Crystal record: In6AlP6Sb (R3m)

The starting structure is that of InP (F-43m), with 1/7 of the P replaced by Sb and 1/7 of the In replaced by Al in one ordered arrangement.

Our DFT code relaxed the cell in PBEsol, with our DFT code's soft PAW datasets, plane waves to 420 eV, Gaussian smearing of 0.1 eV. A copy was also relaxed with the hybrid PBEsol0 (our DFT code) and the machine-learned potential MACE-MPA-0.

Computing times, on virtual CPUs of a shared AMD EPYC server
Method | k-points | One run
PBEsol (our DFT code) | 7×7×7 | 2.7 min on 1 CPU
HLE17 (VASP) | 7×7×7 | not given
r2SCAN (our DFT code) | 7×7×7 | 2.2 min on 1 CPU
PBEsol0 (our DFT code) | 4×4×4 | 89 s on 4 CPUs
HSE06 (our DFT code) | 7×7×7 | 65 s on 16 CPUs
MACE-MPA-0 | n/a | under 1 s on 1 CPU
One run is the wall time to compute the 14-atom cell from scratch, at fixed geometry with those k-points, plus any analysis of its bands, orbitals and charges, which differs between methods. Semilocal runs correct the energies, forces and stresses of PBEsol0 (our DFT code) for a coarse k-mesh, and a single run's time leaves them out.

Spin-orbit coupling is left out of the properties listed below, though the crystal holds Sb. The formation energy's elemental references include orthorhombic P. PBEsol0 is a global hybrid on PBEsol.

The crystal is trigonal (R3m). Its primitive cell in extended XYZ format, in Å:
14
Lattice="2.0863 3.6136 0 -2.0863 3.6136 0 0 -2.4091 23.9757" pbc="T T T"
Al 0 0 10.085
P 0 4.818 21.546
P 0 0 18.156
P 0 4.818 10.724
P 0 0 7.727
P 0 2.409 4.343
P 0 4.818 0.957
In 0 0 0.119
In 0 0 20.708
In 0 2.409 17.318
In 0 4.818 13.263
In 0 2.409 6.885
In 0 4.818 3.504
Sb 0 2.409 14.513

Band gap (eV): PBEsol gives 0.00, PBEsol0 gives 0.87
Formation energy (eV/atom): PBEsol gives −0.197, MACE-MPA-0 gives −0.226
Volume per atom (Å³): PBEsol gives 25.82, PBEsol0 gives 25.33, MACE-MPA-0 gives 26.86
Bulk modulus (GPa): MACE-MPA-0 gives 65

It has no band gap in PBEsol. r2SCAN in our DFT code disagrees on the formation energy, giving −0.357 eV/atom.

At 0 K, PBEsol finds no imaginary vibration at the zone centre.